Relaxed structures: Y2MnNi3Ga4

One point defect at a time was put into Y2MnNi3Ga4: Ni vacancy (5-fold site); Ga vacancy (site 2 of 3). The perfect cell has 30 atoms. Its lattice was held, and the atoms relaxed.

Y2MnNi3Ga4 (P-4m2), spin-polarized, relaxed in r2SCAN:
{"group": "P-4m2", "cell": {"a": 4.013, "c": 10.274}, "sites": [["Ga", "1c", 0.5, 0.5, 0.5], ["Ga", "1d", 0, 0, 0.5], ["Ga", "2g", 0, 0.5, 0.1443], ["Mn", "1a", 0, 0, 0], ["Ni", "1b", 0.5, 0.5, 0], ["Ni", "2g", 0, 0.5, 0.372], ["Y", "2g", 0, 0.5, 0.7399]]}

Y2MnNi3Ga4 (P-4m2), spin-polarized, relaxed in PBEsol:
{"group": "P-4m2", "cell": {"a": 3.936, "c": 10.294}, "sites": [["Ga", "1c", 0.5, 0.5, 0.5], ["Ga", "1d", 0, 0, 0.5], ["Ga", "2g", 0, 0.5, 0.1389], ["Mn", "1a", 0, 0, 0], ["Ni", "1b", 0.5, 0.5, 0], ["Ni", "2g", 0, 0.5, 0.3668], ["Y", "2g", 0, 0.5, 0.7449]]}

A neutral Ni vacancy (5-fold site) in Y2MnNi3Ga4 (P-4m2), 30-atom cell, spin-polarized, relaxed in r2SCAN:
29
Lattice="4.013 4.013 0 -4.013 8.0261 0 0 0 10.2744" pbc="T T T"
Ni 1.936 6.038 0.007
Ni -1.936 10.015 0.007
Ga -2.018 4.037 1.488
Ga 2.007 4.013 1.471
Ga -1.995 8.002 1.488
Y 0 2.007 2.553
Y 0.004 6.029 2.689
Y -0.004 10.023 2.689
Ni -1.99 4 3.842
Ni -2.023 8.039 3.842
Ni 2.007 4.013 3.853
Ga 0.001 0.105 5.15
Ga 1.895 2.003 5.15
Ga -0.001 3.908 5.15
Ga -2.007 6.02 5.167
Ga 2.118 6.023 5.15
Ga 0 8.026 5.167
Ni 0.083 5.939 6.381
Ni -0.083 10.114 6.381
Y -1.999 4.023 7.603
Y 2.007 4.013 7.648
Y -2.014 8.016 7.603
Ga 0 6.054 8.716
Ga 0 9.998 8.716
Ga 0 2.007 8.95
Ni -2.007 6.02 10.232
Mn -0.02 4.114 10.266
Mn 0 8.026 10.257
Mn 0.02 11.938 10.266

A neutral Ni vacancy (5-fold site) in Y2MnNi3Ga4 (P-4m2), 30-atom cell, spin-polarized, relaxed in PBEsol:
29
Lattice="3.9356 3.9356 0 -3.9356 7.8711 0 0 0 10.2942" pbc="T T T"
Ga -1.963 3.94 1.427
Ga 1.968 3.936 1.444
Ga -1.973 7.866 1.427
Y 0 1.968 2.579
Y -0.005 5.914 2.626
Y 0.005 9.829 2.626
Ni -1.958 3.926 3.793
Ni 1.968 3.936 3.823
Ni -1.978 7.88 3.793
Ga 0.005 0.075 5.178
Ga 1.882 1.962 5.18
Ga -0.005 3.86 5.178
Ga -1.968 5.903 5.182
Ga 2.053 5.909 5.18
Ga 0 7.871 5.175
Ni 0.066 5.845 6.482
Ni -0.066 9.897 6.482
Y 1.968 3.936 7.685
Y -1.947 7.848 7.667
Y 1.947 7.894 7.667
Ga 0 1.968 8.849
Ga 0.006 5.903 8.836
Ga -0.006 9.839 8.836
Mn 0.005 3.934 10.27
Mn 3.93 3.937 10.27
Ni -1.968 5.903 10.273
Ni 1.963 5.903 10.284
Mn 0 7.871 10.281
Ni -1.963 9.839 10.284

A neutral Ga vacancy (site 2 of 3) in Y2MnNi3Ga4 (P-4m2), 30-atom cell, spin-polarized, relaxed in r2SCAN:
{"group": "C222", "cell": {"a": 5.675, "b": 17.026, "c": 10.274}, "sites": [["Ga", "2c", 0, 0.5, 0.5], ["Ga", "4h", 0, 0.1736, 0.5], ["Ga", "4h", 0, 0.3351, 0.5], ["Ga", "4k", 0.25, 0.25, 0.1258], ["Ga", "8l", 0.2407, 0.0792, 0.835], ["Mn", "2a", 0, 0, 0], ["Mn", "4g", 0, 0.35, 0], ["Ni", "2b", 0, 0.5, 0], ["Ni", "4g", 0, 0.1562, 0], ["Ni", "4k", 0.25, 0.25, 0.3637], ["Ni", "8l", 0.1658, 0.0577, 0.5903], ["Y", "4k", 0.25, 0.25, 0.7539], ["Y", "8l", 0.2412, 0.4124, 0.2629]]}

A neutral Ga vacancy (site 2 of 3) in Y2MnNi3Ga4 (P-4m2), 30-atom cell, spin-polarized, relaxed in PBEsol:
{"group": "C222", "cell": {"a": 5.566, "b": 16.697, "c": 10.294}, "sites": [["Ga", "2c", 0, 0.5, 0.5], ["Ga", "4h", 0, 0.1742, 0.5], ["Ga", "4h", 0, 0.3367, 0.5], ["Ga", "4k", 0.25, 0.25, 0.1244], ["Ga", "8l", 0.2412, 0.0788, 0.8414], ["Mn", "2a", 0, 0, 0], ["Mn", "4g", 0, 0.3469, 0], ["Ni", "2b", 0, 0.5, 0], ["Ni", "4g", 0, 0.1568, 0], ["Ni", "4k", 0.25, 0.25, 0.3602], ["Ni", "8l", 0.1637, 0.0576, 0.5946], ["Y", "4k", 0.25, 0.25, 0.7558], ["Y", "8l", 0.239, 0.4121, 0.2588]]}
